Relaxed structures: Li2CuAsS4

In Li2CuAsS4, one Li atom in 8 was replaced by Ni, Zn or Cd. All runs used one cell of 32 atoms, in which the atoms and the lattice relaxed.

Li2CuAsS4 (I-42m), relaxed in r2SCAN+rVV10:
{"group": "I-42m", "cell": {"a": 5.242, "c": 11.03}, "sites": [["As", "2b", 0, 0, 0.5], ["Cu", "2a", 0, 0, 0], ["Li", "4d", 0, 0.5, 0.25], ["S", "8i", 0.2413, 0.2413, 0.6162]]}

Ni substituting for Li in Li2CuAsS4 (I-42m), 1 in 8, spin-polarized, relaxed in PBEsol:
{"group": "I-4", "cell": {"a": 7.372, "c": 21.924}, "sites": [["As", "8g", 0.2461, 0.251, 0.8733], ["Cu", "8g", 0.2467, 0.2518, 0.6269], ["Li", "2a", 0, 0, 0], ["Li", "2b", 0, 0, 0.5], ["Li", "2c", 0, 0.5, 0.25], ["Li", "4e", 0, 0, 0.2507], ["Li", "4f", 0, 0.5, 0.002], ["Ni", "2d", 0, 0.5, 0.75], ["S", "8g", 0.0015, 0.7351, 0.8109], ["S", "8g", 0.0031, 0.754, 0.069], ["S", "8g", 0.0065, 0.7481, 0.5671], ["S", "8g", 0.0076, 0.2498, 0.3161]]}

Ni substituting for Li in Li2CuAsS4 (I-42m), 1 in 8, spin-polarized, relaxed in r2SCAN+rVV10:
{"group": "I-4", "cell": {"a": 7.403, "c": 21.879}, "sites": [["As", "8g", 0.247, 0.2521, 0.8739], ["Cu", "8g", 0.2482, 0.2515, 0.6267], ["Li", "2a", 0, 0, 0], ["Li", "2b", 0, 0, 0.5], ["Li", "2c", 0, 0.5, 0.25], ["Li", "4e", 0, 0, 0.2505], ["Li", "4f", 0, 0.5, 0.0018], ["Ni", "2d", 0, 0.5, 0.75], ["S", "8g", 0.0028, 0.2624, 0.8119], ["S", "8g", 0.007, 0.7534, 0.0685], ["S", "8g", 0.0075, 0.7485, 0.5669], ["S", "8g", 0.0101, 0.2496, 0.3162]]}

Zn substituting for Li in Li2CuAsS4 (I-42m), 1 in 8, relaxed in r2SCAN:
{"group": "I-4", "cell": {"a": 7.527, "c": 21.912}, "sites": [["As", "8g", 0.2466, 0.7526, 0.6256], ["Cu", "8g", 0.2475, 0.7507, 0.3746], ["Li", "2a", 0, 0, 0], ["Li", "2b", 0, 0, 0.5], ["Li", "2c", 0, 0.5, 0.25], ["Li", "4e", 0, 0, 0.2516], ["Li", "4f", 0, 0.5, 0.0017], ["S", "8g", 0.0008, 0.7478, 0.8144], ["S", "8g", 0.0061, 0.2499, 0.3164], ["S", "8g", 0.0062, 0.749, 0.5669], ["S", "8g", 0.0091, 0.753, 0.0686], ["Zn", "2d", 0, 0.5, 0.75]]}

Zn substituting for Li in Li2CuAsS4 (I-42m), 1 in 8, relaxed in PBEsol:
{"group": "I-4", "cell": {"a": 7.462, "c": 21.86}, "sites": [["As", "8g", 0.2467, 0.7522, 0.6256], ["Cu", "8g", 0.2474, 0.7511, 0.3746], ["Li", "2a", 0, 0, 0], ["Li", "2b", 0, 0, 0.5], ["Li", "2c", 0, 0.5, 0.25], ["Li", "4e", 0, 0, 0.2517], ["Li", "4f", 0, 0.5, 0.0019], ["S", "8g", 0.003, 0.7487, 0.5666], ["S", "8g", 0.0035, 0.7483, 0.8142], ["S", "8g", 0.0037, 0.25, 0.3161], ["S", "8g", 0.0055, 0.7532, 0.0685], ["Zn", "2d", 0, 0.5, 0.75]]}

Zn substituting for Li in Li2CuAsS4 (I-42m), 1 in 8, relaxed in r2SCAN+rVV10:
{"group": "I-4", "cell": {"a": 7.492, "c": 21.794}, "sites": [["As", "8g", 0.2467, 0.7526, 0.6255], ["Cu", "8g", 0.2473, 0.7505, 0.3748], ["Li", "2a", 0, 0, 0], ["Li", "2b", 0, 0, 0.5], ["Li", "2c", 0, 0.5, 0.25], ["Li", "4e", 0, 0, 0.2515], ["Li", "4f", 0, 0.5, 0.0016], ["S", "8g", 0.0015, 0.7485, 0.8144], ["S", "8g", 0.0054, 0.2499, 0.3161], ["S", "8g", 0.0055, 0.749, 0.5665], ["S", "8g", 0.0085, 0.7528, 0.0681], ["Zn", "2d", 0, 0.5, 0.75]]}

Cd substituting for Li in Li2CuAsS4 (I-42m), 1 in 8, relaxed in r2SCAN:
{"group": "I-4", "cell": {"a": 7.543, "c": 22.234}, "sites": [["As", "8g", 0.2454, 0.2509, 0.3764], ["Cd", "2d", 0, 0.5, 0.75], ["Cu", "8g", 0.2431, 0.749, 0.3769], ["Li", "2a", 0, 0, 0], ["Li", "2b", 0, 0, 0.5], ["Li", "2c", 0, 0.5, 0.25], ["Li", "4e", 0, 0, 0.2523], ["Li", "4f", 0, 0.5, 0.5012], ["S", "8g", 0.0004, 0.7624, 0.8201], ["S", "8g", 0.0063, 0.2513, 0.3176], ["S", "8g", 0.0079, 0.7509, 0.5671], ["S", "8g", 0.0084, 0.7482, 0.066]]}

Cd substituting for Li in Li2CuAsS4 (I-42m), 1 in 8, relaxed in PBEsol:
{"group": "I-4", "cell": {"a": 7.475, "c": 22.183}, "sites": [["As", "8g", 0.2457, 0.2508, 0.3763], ["Cd", "2d", 0, 0.5, 0.75], ["Cu", "8g", 0.2432, 0.7491, 0.377], ["Li", "2a", 0, 0, 0], ["Li", "2b", 0, 0, 0.5], ["Li", "2c", 0, 0.5, 0.25], ["Li", "4e", 0, 0, 0.2527], ["Li", "4f", 0, 0.5, 0.5011], ["S", "8g", 0.0032, 0.763, 0.8197], ["S", "8g", 0.0036, 0.2517, 0.3173], ["S", "8g", 0.0045, 0.7508, 0.5669], ["S", "8g", 0.0051, 0.7484, 0.0658]]}

Cd substituting for Li in Li2CuAsS4 (I-42m), 1 in 8, relaxed in r2SCAN+rVV10:
{"group": "I-4", "cell": {"a": 7.507, "c": 22.113}, "sites": [["As", "8g", 0.2453, 0.2511, 0.3764], ["Cd", "2d", 0, 0.5, 0.75], ["Cu", "8g", 0.2429, 0.749, 0.3771], ["Li", "2a", 0, 0, 0], ["Li", "2b", 0, 0, 0.5], ["Li", "2c", 0, 0.5, 0.25], ["Li", "4e", 0, 0, 0.2523], ["Li", "4f", 0, 0.5, 0.5013], ["S", "8g", 0.0011, 0.7633, 0.82], ["S", "8g", 0.0056, 0.2514, 0.3172], ["S", "8g", 0.0073, 0.751, 0.5668], ["S", "8g", 0.0078, 0.748, 0.0655]]}
